Relaxed structures from a DFT study of F on Sb's site in AlSb (F-43m)

They can include metastable forms and reference structures, such as a clean host or a free molecule. Learned potentials proposed many of the starting structures, and made any amorphous part.

A periodic cell (Al64FSb63, charge -2), relaxed in r2SCAN+rVV10:
128
Lattice="-12.3163 0 12.3163 0 12.3163 12.3163 -12.3163 12.3163 0" pbc="T T T"
Al -0.111 0.166 0.203
Al -15.361 12.29 3.099
Al -9.443 12.488 3.18
Sb -13.563 13.833 4.316
Sb -4.533 4.586 4.558
Sb -7.661 7.666 4.609
Sb -10.764 10.704 4.669
Al -15.192 15.314 5.949
Al -6.091 6.108 6.111
Al -12.346 12.29 6.113
Al -6.164 0.011 6.176
Al -15.412 9.247 6.171
Al -9.209 9.189 6.16
Sb -10.762 13.846 7.636
Sb -16.853 13.889 7.609
Sb -13.798 16.902 7.603
Sb -7.672 4.614 7.672
Sb -10.778 7.697 7.696
Sb -4.597 7.679 7.668
Sb -13.869 10.785 7.711
Sb -7.685 10.764 7.68
Al -9.22 6.167 9.201
Al -12.326 9.237 9.239
Al -6.14 9.226 9.21
Al -15.421 12.325 9.237
Al -9.239 12.321 9.2
Al -18.454 15.376 9.211
Al -12.294 15.373 9.19
Al -15.353 18.424 9.159
Al -9.297 0.021 9.306
Al -15.414 6.174 9.258
Al -18.499 9.26 9.26
Sb -10.823 4.705 10.721
Sb -16.914 16.932 10.742
Sb -13.853 19.982 10.732
Sb -13.864 7.713 10.791
Sb -7.686 7.699 10.756
Sb -16.981 10.821 10.807
Sb -10.764 10.776 10.76
Sb -4.609 10.763 10.754
Sb -7.69 13.842 10.761
Sb -20.069 13.91 10.831
Sb -13.849 13.861 10.759
Sb -10.777 16.926 10.758
Al -9.216 3.333 12.293
Al -18.481 6.19 12.317
Al -6.133 6.163 12.291
Al -9.242 9.221 12.312
Al -21.591 9.317 12.348
Al -15.421 9.254 12.314
Al -12.314 12.312 12.302
Al -6.13 12.319 12.308
Al -15.392 15.393 12.308
Al -9.226 15.393 12.298
Al -12.311 18.47 12.304
Al -15.409 21.499 12.278
Al -15.342 3.176 12.355
Al -12.408 6.117 12.374
Al -18.543 12.336 12.372
F -22.731 15.065 13.471
Sb -10.766 7.666 13.84
Sb -7.689 10.775 13.833
Sb -4.567 13.845 13.833
Sb -10.772 13.857 13.846
Sb -13.919 23.014 13.836
Sb -16.923 7.698 13.875
Sb -13.848 10.775 13.853
Sb -20.138 10.89 13.95
Sb -16.939 13.868 13.862
Sb -13.861 16.943 13.854
Sb -7.685 16.926 13.851
Sb -19.961 17.015 13.904
Sb -16.944 20.009 13.85
Sb -10.784 20.016 13.856
Sb -13.634 4.398 13.973
Al -23.72 13.854 14.474
Al -15.276 6.06 15.269
Al -12.304 9.208 15.38
Al -6.166 9.238 15.398
Al -18.509 9.274 15.368
Al -15.394 12.314 15.392
Al -9.23 12.309 15.386
Al -18.488 15.381 15.422
Al -12.318 15.395 15.391
Al -6.117 15.372 15.368
Al -15.408 18.475 15.404
Al -9.232 18.47 15.383
Al -12.328 21.554 15.401
Al -21.609 18.441 15.484
Sb -23.208 16.726 16.711
Sb -13.829 7.638 16.901
Sb -16.929 10.764 16.929
Sb -10.778 10.775 16.925
Sb -13.863 13.865 16.939
Sb -7.689 13.86 16.92
Sb -16.951 16.945 16.948
Sb -10.781 16.942 16.934
Sb -20.029 20.033 16.943
Sb -13.871 20.017 16.945
Sb -16.953 23.101 16.944
Sb -20.019 13.87 16.988
Al -15.36 9.199 18.43
Al -21.596 15.497 18.418
Al -24.509 18.383 18.352
Al -18.463 12.321 18.465
Al -12.318 12.314 18.471
Al -15.406 15.406 18.485
Al -9.236 15.391 18.466
Al -18.496 18.491 18.492
Al -12.33 18.474 18.482
Al -21.552 21.576 18.501
Sb -13.861 10.764 20.001
Sb -16.943 13.858 20.016
Sb -10.788 13.867 20.016
Sb -20.031 16.948 20.028
Sb -13.87 16.945 20.031
Sb -23.114 20.019 20.001
Sb -16.953 20.033 20.032
Sb -20.045 23.142 20.062
Al -15.392 12.323 21.536
Al -18.478 15.413 21.552
Al -12.341 15.383 21.569
Al -21.558 18.509 21.559
Al -24.614 21.593 21.582
Sb -13.911 13.868 23.091
Sb -16.951 16.944 23.106
Sb -20.053 20.064 23.131
Sb -23.193 23.206 23.214

A periodic cell (Al27FSb26, charge -2), relaxed in r2SCAN+rVV10:
54
Lattice="9.2372 0 -9.2372 0 9.2372 -9.2372 9.2372 9.2372 0" pbc="T T T"
Al 15.335 15.342 -18.357
Al 10.729 11.407 -17.511
Sb 13.617 13.696 -17.101
Sb 17.011 17.044 -17.048
F 11.876 10.285 -16.558
Al 15.323 12.451 -15.489
Al 9.234 6.24 -15.442
Al 12.415 15.395 -15.447
Sb 7.828 10.887 -13.969
Sb 16.94 13.9 -13.913
Sb 13.9 17.007 -13.922
Sb 10.85 7.672 -13.84
Sb 13.888 10.87 -13.836
Sb 10.79 13.992 -13.831
Al 6.18 6.22 -12.37
Al 9.272 9.282 -12.386
Al 9.223 3.178 -12.283
Al 15.326 9.242 -12.308
Al 3.198 9.305 -12.3
Al 6.155 12.209 -12.26
Al 12.289 12.381 -12.323
Al 12.251 6.007 -12.139
Sb 16.843 10.824 -10.852
Sb 7.745 7.738 -10.825
Sb 10.782 10.807 -10.776
Sb 7.654 13.875 -10.763
Sb 13.859 13.928 -10.805
Sb 10.793 17.017 -10.816
Sb 13.833 7.662 -10.738
Sb 4.495 10.889 -10.62
Sb 10.813 4.366 -10.482
Al 9.343 0.246 -9.335
Al 9.232 6.149 -9.273
Al 3.055 6.211 -9.26
Al 6.159 9.29 -9.336
Al 6.141 3.129 -9.249
Al 12.3 9.239 -9.219
Al 9.213 12.338 -9.235
Sb 7.642 4.695 -7.678
Sb 4.706 7.668 -7.732
Sb 10.754 7.704 -7.678
Sb 7.662 10.803 -7.694
Sb 13.854 10.81 -7.699
Sb 10.781 13.881 -7.704
Al 9.427 3.247 -6.314
Al 6.252 0.056 -6.2
Al 3.063 3.092 -6.133
Al 6.121 6.149 -6.083
Al 3.308 9.168 -6.087
Al 9.233 9.286 -6.147
Sb 7.678 7.734 -4.598
Sb 10.768 10.805 -4.57
Sb 4.603 4.58 -4.531
Al 9.221 6.207 -3.022

A periodic cell (Al27FSb26, charge -2), relaxed in r2SCAN+rVV10:
54
Lattice="9.2372 0 -9.2372 0 9.2372 -9.2372 9.2372 9.2372 0" pbc="T T T"
Al 15.375 15.448 -18.379
Sb 13.699 13.645 -17.115
Sb 17.106 17.169 -17.056
Al 12.182 9.769 -15.811
F 10.184 10.94 -15.625
Al 15.377 12.389 -15.457
Al 12.367 15.281 -15.486
Al 9.272 6.307 -15.449
Al 6.216 9.254 -15.427
Al 9.162 12.272 -15.094
Sb 10.861 7.911 -14.02
Sb 16.994 13.909 -13.957
Sb 13.91 16.857 -13.968
Sb 13.842 10.813 -13.933
Sb 10.802 13.896 -13.796
Sb 7.513 10.788 -13.649
Al 6.221 6.147 -12.359
Al 12.383 18.386 -12.405
Al 9.253 3.142 -12.349
Al 12.216 6.184 -12.331
Al 9.261 9.234 -12.335
Al 12.37 12.325 -12.307
Sb 16.918 10.777 -10.896
Sb 7.807 7.608 -10.78
Sb 13.846 7.687 -10.803
Sb 10.79 10.796 -10.774
Sb 13.91 13.881 -10.774
Sb 10.809 16.953 -10.801
Sb 10.91 4.392 -10.666
Sb 4.534 10.644 -10.683
Sb 7.669 13.901 -10.72
Al 9.335 6.011 -9.259
Al 6.229 9.14 -9.258
Al 15.438 12.284 -9.27
Al 3.146 6.211 -9.241
Al 12.323 9.223 -9.245
Al 9.252 12.34 -9.226
Al 2.586 11.23 -8.854
Sb 7.784 4.498 -7.656
Sb 10.789 7.658 -7.708
Sb 7.707 10.775 -7.717
Sb 13.861 10.786 -7.708
Sb 10.803 13.911 -7.711
Sb 4.637 7.744 -7.643
Al 3.077 3.09 -6.165
Al 6.181 6.114 -6.187
Al 9.254 9.229 -6.176
Sb 4.589 4.647 -4.601
Sb 7.692 7.689 -4.638
Sb 10.799 10.762 -4.625
Al 6.1 9.247 -3.149
Al 9.223 6.19 -3.043
Al 5.983 3.128 -2.893
Al 0.359 0.435 -0.103

A periodic cell (Al27FSb26, charge -1, atomic moments summing to 0.3 μB), relaxed in r2SCAN+rVV10:
54
Lattice="9.2372 0 -9.2372 0 9.2372 -9.2372 9.2372 9.2372 0" pbc="T T T"
F 12.126 10.993 -17.278
Sb 13.936 13.943 -16.905
Sb 16.876 16.985 -16.877
Al 9.465 11.549 -15.751
Al 11.966 9.778 -15.665
Al 15.418 12.353 -15.353
Al 12.219 15.308 -15.37
Al 9.208 6.216 -15.345
Sb 10.603 13.668 -14.015
Sb 10.79 7.819 -13.921
Sb 7.684 10.681 -13.897
Sb 13.764 10.833 -13.92
Sb 16.945 13.885 -13.788
Sb 13.716 16.865 -13.794
Al 15.32 9.275 -12.377
Al 12.24 12.367 -12.351
Al 9.22 3.063 -12.255
Al 12.257 6.174 -12.334
Al 9.179 9.166 -12.279
Al 15.341 15.391 -12.268
Sb 4.755 10.763 -10.898
Sb 13.807 7.726 -10.809
Sb 10.722 10.781 -10.791
Sb 16.847 10.784 -10.764
Sb 7.704 13.902 -10.799
Sb 13.745 13.896 -10.752
Sb 10.846 4.509 -10.684
Sb 7.699 7.602 -10.691
Sb 10.642 17.121 -10.62
Al 15.413 6.245 -9.277
Al 9.232 6.022 -9.163
Al 3.011 6.266 -9.22
Al 6.155 9.213 -9.221
Al 12.262 9.244 -9.241
Al 3.373 12.266 -9.222
Al 9.218 12.342 -9.237
Al 15.327 12.36 -9.239
Al 9.166 0.361 -8.879
Sb 10.746 7.675 -7.693
Sb 4.463 7.867 -7.654
Sb 7.685 10.798 -7.694
Sb 13.802 10.774 -7.689
Sb 10.726 13.912 -7.684
Sb 7.762 4.424 -7.612
Al 6.122 6.18 -6.218
Al 9.215 9.237 -6.157
Al 12.268 12.336 -6.17
Al 15.248 9.179 -6.092
Sb 4.583 4.656 -4.652
Sb 7.656 7.703 -4.633
Sb 10.748 10.79 -4.611
Al 6.232 3.146 -3.194
Al 9.266 6.194 -3.102
Al 3.01 0.013 -3.02

A periodic cell (Al27FSb26, charge +1, atomic moments summing to 0.2 μB), relaxed in r2SCAN+rVV10:
54
Lattice="9.2372 0 -9.2372 0 9.2372 -9.2372 9.2372 9.2372 0" pbc="T T T"
Al 15.377 15.398 -18.425
F 10.707 10.736 -18.093
Sb 13.682 13.715 -17.046
Sb 17.057 17.088 -17.015
Al 15.34 12.348 -15.463
Sb 16.882 13.913 -13.95
Sb 13.876 16.914 -13.957
Sb 10.732 7.661 -13.796
Sb 7.671 10.775 -13.815
Sb 13.901 10.854 -13.779
Sb 10.791 13.899 -13.797
Al 18.422 12.373 -12.413
Al 15.38 15.42 -12.351
Al 12.329 6.128 -12.252
Al 15.412 9.223 -12.27
Al 9.228 9.257 -12.269
Al 12.295 12.336 -12.253
Sb 10.7 4.594 -10.776
Sb 7.666 7.702 -10.78
Sb 4.554 10.739 -10.777
Sb 16.927 10.865 -10.808
Sb 13.864 13.898 -10.773
Sb 10.819 16.965 -10.808
Sb 13.851 7.704 -10.741
Sb 10.771 10.783 -10.737
Sb 7.678 13.873 -10.738
Al 6.135 3.103 -9.228
Al 9.208 6.177 -9.232
Al 12.308 9.238 -9.208
Al 6.155 9.261 -9.241
Al 9.219 12.32 -9.221
Al 12.286 15.391 -9.239
Sb 7.69 4.621 -7.686
Sb 4.607 7.701 -7.719
Sb 10.76 7.694 -7.693
Sb 7.679 10.785 -7.689
Sb 13.85 10.794 -7.694
Sb 10.768 13.859 -7.696
Al 6.194 0.02 -6.203
Al 12.307 6.113 -6.206
Al 9.231 9.246 -6.165
Al 12.306 12.32 -6.156
Al 9.226 15.441 -6.222
Al 6.145 6.164 -6.117
Al 9.18 3.165 -6.032
Al 3.302 9.045 -5.868
Sb 4.598 4.619 -4.603
Sb 7.693 7.719 -4.613
Sb 10.761 10.789 -4.629
Al 12.345 9.207 -3.176
Al 6.118 3.107 -3.026
Al 9.197 6.188 -3.039
Al 0.169 0.217 -0.126
Al 2.77 2.818 -0.047

A periodic cell (Al27FSb26, charge +1, atomic moments summing to 0.3 μB), relaxed in r2SCAN+rVV10:
54
Lattice="9.2372 0 -9.2372 0 9.2372 -9.2372 9.2372 9.2372 0" pbc="T T T"
F 10.409 10.429 -17.66
Sb 13.837 13.863 -16.953
Sb 16.986 17.028 -16.965
Al 15.415 12.363 -15.418
Sb 16.94 13.904 -13.872
Sb 13.874 16.959 -13.872
Sb 10.739 7.709 -13.845
Sb 7.679 10.78 -13.836
Sb 13.888 10.866 -13.825
Sb 10.812 13.896 -13.83
Al 6.166 6.191 -12.326
Al 12.32 6.161 -12.295
Al 15.398 9.241 -12.309
Al 9.242 9.273 -12.284
Al 12.311 12.347 -12.27
Al 18.456 12.336 -12.341
Sb 10.749 4.608 -10.758
Sb 7.7 7.718 -10.773
Sb 13.844 7.722 -10.773
Sb 10.78 10.802 -10.753
Sb 16.928 10.812 -10.789
Sb 7.688 13.874 -10.771
Sb 13.865 13.905 -10.774
Sb 10.763 16.966 -10.794
Sb 4.572 10.76 -10.747
Al 9.314 0.116 -9.255
Al 15.371 12.323 -9.254
Al 12.277 15.41 -9.262
Al 12.263 3.063 -9.221
Al 9.24 6.185 -9.229
Al 15.412 6.206 -9.241
Al 12.312 9.25 -9.223
Al 6.179 9.266 -9.232
Al 9.228 12.336 -9.234
Sb 7.679 4.632 -7.725
Sb 4.606 7.709 -7.739
Sb 10.777 7.713 -7.688
Sb 7.705 10.797 -7.688
Sb 13.843 10.804 -7.699
Sb 10.77 13.875 -7.705
Al 12.333 6.184 -6.165
Al 9.24 9.251 -6.156
Al 15.394 9.262 -6.184
Al 12.3 12.332 -6.163
Al 9.225 15.424 -6.2
Al 6.14 6.17 -6.143
Al 9.144 3.21 -6.042
Al 3.248 9.128 -5.981
Sb 4.598 4.629 -4.618
Sb 7.686 7.718 -4.632
Sb 10.77 10.797 -4.623
Al 9.208 6.183 -3.076
Al 12.307 9.236 -3.109
Al 6.121 3.111 -3.046

A periodic cell (Al27FSb26, charge +1, atomic moments summing to 0.2 μB), relaxed in r2SCAN+rVV10:
54
Lattice="9.2372 0 -9.2372 0 9.2372 -9.2372 9.2372 9.2372 0" pbc="T T T"
Sb 13.851 13.859 -16.918
Sb 16.929 16.932 -16.901
F 11.201 10.264 -16.437
Al 12.236 9.29 -15.455
Sb 10.773 7.719 -13.875
Sb 7.704 10.762 -13.881
Sb 13.822 10.765 -13.887
Sb 10.797 13.855 -13.863
Sb 16.905 13.871 -13.876
Sb 13.843 16.946 -13.867
Al 9.238 9.232 -12.318
Al 12.32 12.299 -12.32
Al 15.379 15.405 -12.328
Sb 10.73 4.646 -10.812
Sb 7.668 7.719 -10.796
Sb 13.843 7.705 -10.778
Sb 4.597 10.767 -10.781
Sb 10.763 10.785 -10.788
Sb 16.9 10.825 -10.815
Sb 7.694 13.857 -10.783
Sb 13.835 13.871 -10.798
Sb 10.808 16.932 -10.787
Al 9.214 6.193 -9.258
Al 12.293 9.241 -9.253
Al 3.086 6.149 -9.22
Al 6.147 9.239 -9.231
Al 9.229 12.315 -9.245
Al 15.353 12.328 -9.247
Sb 7.671 4.639 -7.737
Sb 4.586 7.73 -7.698
Sb 10.76 7.706 -7.713
Sb 7.685 10.787 -7.711
Sb 13.829 10.783 -7.718
Sb 10.765 13.855 -7.709
Al 6.132 6.179 -6.157
Al 12.302 6.18 -6.173
Al 9.219 9.24 -6.181
Al 15.359 9.256 -6.175
Al 6.148 12.297 -6.156
Al 12.305 12.322 -6.172
Al 9.171 3.162 -6.129
Al 0.017 6.146 -6.147
Sb 10.757 10.783 -4.65
Sb 4.607 4.62 -4.632
Sb 7.695 7.704 -4.631
Al 6.154 3.097 -3.094
Al 3.084 6.176 -3.102
Al 9.217 6.159 -3.091
Al 6.13 9.223 -3.107
Al 12.298 9.258 -3.117
Al 9.226 12.328 -3.128
Al 9.087 9.122 -0.151
Al 3.119 3.182 -0.088
Al 6.152 6.163 -0.023

A periodic cell (Al27FSb26, charge +2), relaxed in HSE06:
54
Lattice="9.2372 0 -9.2372 0 9.2372 -9.2372 9.2372 9.2372 0" pbc="T T T"
F 10.773 9.67 -16.933
Sb 13.928 13.954 -16.864
Sb 16.969 16.921 -16.847
Sb 13.695 10.689 -14.015
Sb 10.688 7.68 -13.889
Sb 7.675 10.774 -13.833
Sb 16.896 13.769 -13.819
Sb 10.85 13.958 -13.783
Sb 13.887 16.956 -13.829
Al 12.342 6.236 -12.359
Al 9.246 9.252 -12.294
Al 15.397 9.273 -12.315
Al 12.324 12.254 -12.35
Al 15.398 15.365 -12.316
Sb 10.711 4.713 -10.846
Sb 7.673 7.716 -10.802
Sb 13.859 7.745 -10.779
Sb 4.649 10.777 -10.809
Sb 10.773 10.793 -10.778
Sb 13.895 13.771 -10.816
Sb 7.715 13.89 -10.764
Sb 10.869 16.925 -10.744
Sb 17.097 10.695 -10.615
Al 15.44 6.235 -9.262
Al 12.355 15.281 -9.276
Al 9.245 6.254 -9.232
Al 6.181 9.255 -9.232
Al 12.323 9.273 -9.243
Al 9.236 12.323 -9.241
Al 15.431 12.256 -9.243
Al 0.244 9.102 -8.994
Sb 7.63 4.717 -7.765
Sb 4.587 7.685 -7.789
Sb 10.778 7.764 -7.697
Sb 7.698 10.794 -7.704
Sb 13.857 10.795 -7.695
Sb 10.777 13.839 -7.7
Al 2.835 9.098 -6.402
Al 3.083 3.088 -6.157
Al 12.314 6.258 -6.162
Al 9.232 9.275 -6.153
Al 15.375 9.255 -6.168
Al 6.124 12.251 -6.151
Al 6.117 6.241 -6.133
Al 9.199 15.279 -6.121
Al 8.873 3.539 -5.788
Sb 4.606 4.654 -4.635
Sb 7.698 7.747 -4.615
Sb 10.782 10.796 -4.62
Al 6.163 3.163 -3.084
Al 12.311 9.256 -3.104
Al 9.217 6.24 -3.034
Al 9.232 12.254 -3.046
Al 3.452 3.535 -0.368

A periodic cell (Al27FSb26, charge +1, net moment 1 μB), relaxed in HSE06:
54
Lattice="9.2372 0 -9.2372 0 9.2372 -9.2372 9.2372 9.2372 0" pbc="T T T"
F 10.764 9.611 -16.951
Sb 13.896 13.935 -16.891
Sb 16.961 16.924 -16.864
Sb 13.711 10.702 -14.003
Sb 10.704 7.692 -13.888
Sb 7.715 10.814 -13.874
Sb 16.9 13.777 -13.817
Sb 10.82 13.935 -13.816
Sb 13.883 16.967 -13.831
Al 12.317 12.278 -12.36
Al 12.336 6.225 -12.346
Al 9.232 9.264 -12.317
Al 15.4 9.281 -12.315
Al 15.4 15.379 -12.314
Sb 10.741 4.7 -10.815
Sb 7.677 7.731 -10.8
Sb 13.86 7.744 -10.779
Sb 4.601 10.813 -10.762
Sb 10.773 10.793 -10.784
Sb 13.898 13.776 -10.814
Sb 7.706 13.885 -10.77
Sb 10.848 16.922 -10.753
Sb 17.087 10.706 -10.627
Al 12.419 3.306 -9.334
Al 15.423 6.217 -9.257
Al 12.356 15.299 -9.278
Al 6.207 3.041 -9.232
Al 9.234 6.236 -9.243
Al 6.159 9.264 -9.246
Al 12.319 9.271 -9.237
Al 9.234 12.324 -9.242
Al 0.233 9.118 -9.007
Sb 4.589 7.692 -7.774
Sb 7.665 4.699 -7.736
Sb 10.78 7.745 -7.696
Sb 7.693 10.792 -7.704
Sb 13.866 10.794 -7.692
Sb 10.778 13.846 -7.699
Al 2.842 9.132 -6.398
Al 6.16 0.024 -6.152
Al 3.086 3.089 -6.155
Al 9.24 9.271 -6.157
Al 6.117 12.277 -6.16
Al 9.146 3.302 -6.06
Al 6.131 6.223 -6.141
Al 12.325 6.235 -6.149
Al 9.199 15.3 -6.122
Sb 4.61 4.655 -4.629
Sb 7.698 7.743 -4.617
Sb 10.785 10.794 -4.612
Al 3.085 0.022 -3.079
Al 6.156 3.14 -3.082
Al 9.22 6.215 -3.054
Al 0.008 3.042 -3.034

A periodic cell (Al27FSb26), relaxed in HSE06:
54
Lattice="9.2372 0 -9.2372 0 9.2372 -9.2372 9.2372 9.2372 0" pbc="T T T"
F 10.775 9.424 -16.955
Sb 13.827 13.931 -16.909
Sb 16.934 16.872 -16.877
Al 6.241 9.309 -15.38
Al 15.323 12.303 -15.414
Sb 7.892 10.936 -14.053
Sb 13.707 10.682 -14.024
Sb 10.715 7.639 -13.863
Sb 10.819 13.934 -13.904
Sb 16.892 13.768 -13.811
Sb 13.922 17.058 -13.807
Al 9.223 9.312 -12.401
Al 12.315 12.305 -12.409
Al 6.169 6.17 -12.324
Al 15.408 9.284 -12.324
Al 9.262 3.071 -12.241
Al 3.111 9.307 -12.25
Sb 13.867 7.746 -10.788
Sb 7.649 7.825 -10.844
Sb 10.785 10.799 -10.82
Sb 13.918 13.768 -10.839
Sb 7.699 13.862 -10.794
Sb 10.849 16.871 -10.795
Sb 10.752 4.702 -10.744
Sb 17.106 10.69 -10.624
Sb 4.438 10.936 -10.598
Al 9.199 6.308 -9.295
Al 6.093 9.313 -9.271
Al 9.233 12.307 -9.261
Al 12.366 15.275 -9.293
Al 6.25 3.068 -9.231
Al 12.327 9.29 -9.247
Al 0.223 9.032 -9.031
Al 11.924 3.192 -8.841
Sb 4.629 7.641 -7.781
Sb 7.748 4.701 -7.742
Sb 10.788 7.766 -7.705
Sb 7.674 10.799 -7.707
Sb 13.898 10.799 -7.705
Sb 10.783 13.822 -7.709
Al 9.645 3.193 -6.564
Al 2.862 9.043 -6.394
Al 3.099 3.072 -6.157
Al 9.248 9.291 -6.165
Al 6.18 6.174 -6.145
Al 12.375 6.301 -6.118
Al 9.2 15.275 -6.125
Sb 4.63 4.629 -4.624
Sb 7.705 7.745 -4.628
Sb 10.789 10.8 -4.593
Al 6.162 3.074 -3.091
Al 3.111 6.175 -3.073
Al 9.22 6.168 -3.108
Al 6.148 6.167 -0.034

A periodic cell (Al27FSb26, charge -1, net moment 1 μB), relaxed in HSE06:
54
Lattice="9.2372 0 -9.2372 0 9.2372 -9.2372 9.2372 9.2372 0" pbc="T T T"
Al 9.232 9.444 -18.147
F 11.174 12.074 -17.303
Sb 13.96 13.967 -16.907
Sb 16.903 16.937 -16.861
Al 9.858 11.452 -16.018
Al 11.988 9.441 -15.379
Al 15.37 12.292 -15.369
Al 18.438 15.362 -15.352
Al 6.109 9.205 -15.296
Al 12.271 15.326 -15.332
Sb 10.67 13.609 -14.052
Sb 7.823 10.756 -13.978
Sb 13.81 10.748 -13.853
Sb 10.712 7.693 -13.813
Sb 16.886 13.841 -13.806
Sb 13.768 16.913 -13.779
Al 6.228 12.263 -12.382
Al 9.308 15.319 -12.38
Al 9.138 9.199 -12.264
Al 12.278 12.337 -12.345
Al 18.449 12.293 -12.288
Al 15.332 15.375 -12.256
Al 3.008 9.232 -12.224
Sb 10.757 4.721 -10.873
Sb 13.868 7.717 -10.782
Sb 10.761 10.748 -10.788
Sb 7.735 13.83 -10.813
Sb 7.615 7.673 -10.687
Sb 4.582 10.819 -10.74
Sb 16.932 10.75 -10.729
Sb 13.795 13.834 -10.727
Sb 10.668 17.004 -10.648
Al 12.38 3.367 -9.288
Al 6.174 3.1 -9.209
Al 9.178 6.091 -9.196
Al 3.042 6.197 -9.209
Al 6.066 9.234 -9.166
Al 12.297 9.226 -9.219
Al 9.238 12.286 -9.23
Sb 10.774 7.644 -7.694
Sb 7.682 10.763 -7.676
Sb 13.864 10.751 -7.682
Sb 10.753 13.849 -7.677
Sb 7.891 4.366 -7.609
Sb 4.484 7.766 -7.597
Al 6.221 6.081 -6.223
Al 9.24 9.2 -6.16
Al 12.305 12.287 -6.158
Sb 4.657 4.587 -4.654
Sb 7.713 7.642 -4.633
Sb 10.754 10.763 -4.601
Al 3.137 6.192 -3.148
Al 6.185 9.229 -3.102
Al 6.239 6.198 -0.048

A periodic cell (Al27FSb26, charge -2), relaxed in HSE06:
54
Lattice="9.2372 0 -9.2372 0 9.2372 -9.2372 9.2372 9.2372 0" pbc="T T T"
F 11.153 11.967 -17.341
Sb 13.885 13.923 -16.867
Sb 16.857 16.885 -16.911
Al 10.145 10.785 -16.302
Al 9.204 6.162 -15.356
Al 6.142 9.212 -15.32
Al 12.116 9.413 -15.264
Al 15.368 12.301 -15.34
Al 12.225 15.345 -15.281
Sb 7.936 10.759 -14.093
Sb 10.594 13.67 -14.031
Sb 10.761 7.654 -13.777
Sb 13.831 10.802 -13.762
Sb 16.887 13.877 -13.803
Sb 13.777 16.947 -13.796
Al 6.307 12.245 -12.46
Al 9.334 15.351 -12.363
Al 9.165 9.213 -12.299
Al 18.424 12.301 -12.283
Al 12.233 12.434 -12.339
Al 6.087 6.176 -12.248
Al 3.011 9.248 -12.234
Sb 10.719 4.694 -10.813
Sb 13.85 7.696 -10.763
Sb 4.623 10.835 -10.785
Sb 10.764 10.773 -10.79
Sb 7.722 13.837 -10.822
Sb 7.631 7.716 -10.703
Sb 16.853 10.801 -10.738
Sb 13.782 13.884 -10.71
Sb 10.656 17.026 -10.667
Al 12.369 3.31 -9.292
Al 6.169 15.361 -9.262
Al 6.176 3.199 -9.161
Al 9.127 6.12 -9.16
Al 3.034 6.247 -9.193
Al 12.296 9.245 -9.214
Al 6.075 9.256 -9.17
Al 9.234 12.307 -9.232
Al 9.121 0.157 -9.031
Sb 10.765 7.672 -7.686
Sb 7.681 10.786 -7.666
Sb 13.873 10.773 -7.684
Sb 10.755 13.868 -7.672
Sb 4.504 7.799 -7.579
Sb 7.87 4.447 -7.535
Al 6.205 6.122 -6.252
Al 12.315 12.305 -6.152
Al 9.221 9.208 -6.14
Sb 4.672 4.598 -4.644
Sb 7.689 7.659 -4.605
Sb 10.748 10.784 -4.6
Al 3.118 6.13 -3.092
Al 6.166 9.234 -3.072

A periodic cell (Al27FSb26, charge -3, net moment 1 μB), relaxed in HSE06:
54
Lattice="9.2372 0 -9.2372 0 9.2372 -9.2372 9.2372 9.2372 0" pbc="T T T"
Al 9.29 9.461 -18.087
F 11.244 11.997 -17.417
Sb 13.932 13.951 -16.884
Sb 16.885 16.946 -16.869
Al 10.061 11.134 -16.176
Al 11.964 9.454 -15.423
Al 9.181 6.154 -15.337
Al 6.133 9.225 -15.268
Al 15.343 12.271 -15.34
Al 12.225 15.307 -15.295
Sb 10.587 13.588 -14.084
Sb 7.828 10.831 -13.987
Sb 10.719 7.705 -13.802
Sb 13.787 10.719 -13.831
Sb 16.88 13.835 -13.798
Sb 13.764 16.913 -13.79
Al 6.217 12.238 -12.375
Al 12.243 12.366 -12.377
Al 9.368 15.325 -12.392
Al 9.111 9.226 -12.297
Al 15.422 9.265 -12.315
Al 18.422 12.276 -12.255
Al 15.314 15.371 -12.245
Al 12.228 18.444 -12.221
Sb 10.731 4.721 -10.848
Sb 13.861 7.715 -10.77
Sb 10.745 10.759 -10.788
Sb 7.716 13.857 -10.823
Sb 7.62 7.685 -10.701
Sb 16.925 10.73 -10.681
Sb 4.578 10.808 -10.747
Sb 13.775 13.825 -10.718
Sb 10.63 17.007 -10.657
Al 12.414 3.361 -9.332
Al 6.199 3.143 -9.175
Al 9.132 6.093 -9.162
Al 3.04 6.23 -9.214
Al 6.061 9.22 -9.16
Al 12.294 9.244 -9.211
Al 9.221 12.312 -9.235
Al 6.218 15.428 -9.246
Sb 10.763 7.659 -7.685
Sb 7.675 10.77 -7.673
Sb 13.866 10.767 -7.664
Sb 10.744 13.87 -7.667
Sb 4.495 7.773 -7.573
Sb 7.888 4.399 -7.535
Al 6.217 6.108 -6.274
Al 3.071 3.077 -6.14
Al 9.215 9.196 -6.135
Sb 4.661 4.62 -4.634
Sb 7.688 7.64 -4.601
Sb 10.748 10.772 -4.592
Al 3.097 6.194 -3.128
